Relaxed structures: Ta2NbC2

In Ta2NbC2, one Ta atom in 14 was replaced by V or Hf. All runs used one cell of 35 atoms, in which the atoms and the lattice relaxed.

Ta2NbC2 (R-3m), relaxed in PBE (VASP):
{"group": "R-3m", "cell": {"a": 3.154, "c": 22.463}, "sites": [["C", "6c", 0, 0, 0.3928], ["Nb", "3a", 0, 0, 0], ["Ta", "6c", 0, 0, 0.2211]]}

V substituting for Ta in Ta2NbC2 (R-3m), 1 in 14, relaxed in PBE (VASP):
{"group": "R3", "cell": {"a": 8.323, "c": 22.402}, "sites": [["C", "3a", 0, 0, 0.3933], ["C", "3a", 0, 0, 0.6074], ["C", "9b", 0.0458, 0.2377, 0.2738], ["C", "9b", 0.048, 0.2381, 0.0597], ["C", "9b", 0.1428, 0.7144, 0.6071], ["C", "9b", 0.1466, 0.7134, 0.3939], ["Nb", "3a", 0, 0, 0.0002], ["Nb", "9b", 0.0476, 0.2372, 0.667], ["Nb", "9b", 0.1423, 0.7141, 0], ["Ta", "3a", 0, 0, 0.2209], ["Ta", "9b", 0.0473, 0.2367, 0.8871], ["Ta", "9b", 0.0494, 0.2401, 0.4458], ["Ta", "9b", 0.1419, 0.7159, 0.7791], ["Ta", "9b", 0.1433, 0.7147, 0.2211], ["V", "3a", 0, 0, 0.7746]]}

Hf substituting for Ta in Ta2NbC2 (R-3m), 1 in 14, relaxed in PBE (VASP):
{"group": "R3", "cell": {"a": 8.37, "c": 22.482}, "sites": [["C", "3a", 0, 0, 0.3928], ["C", "3a", 0, 0, 0.6068], ["C", "9b", 0.0475, 0.2381, 0.0596], ["C", "9b", 0.0494, 0.2389, 0.2736], ["C", "9b", 0.1402, 0.7147, 0.3921], ["C", "9b", 0.1429, 0.7141, 0.6074], ["Hf", "3a", 0, 0, 0.7804], ["Nb", "3a", 0, 0, 0.0002], ["Nb", "9b", 0.0475, 0.2382, 0.6666], ["Nb", "9b", 0.144, 0.7151, 0.9998], ["Ta", "3a", 0, 0, 0.2214], ["Ta", "9b", 0.0474, 0.2374, 0.4452], ["Ta", "9b", 0.0476, 0.2402, 0.8889], ["Ta", "9b", 0.1414, 0.7127, 0.2211], ["Ta", "9b", 0.1429, 0.7135, 0.7786]]}
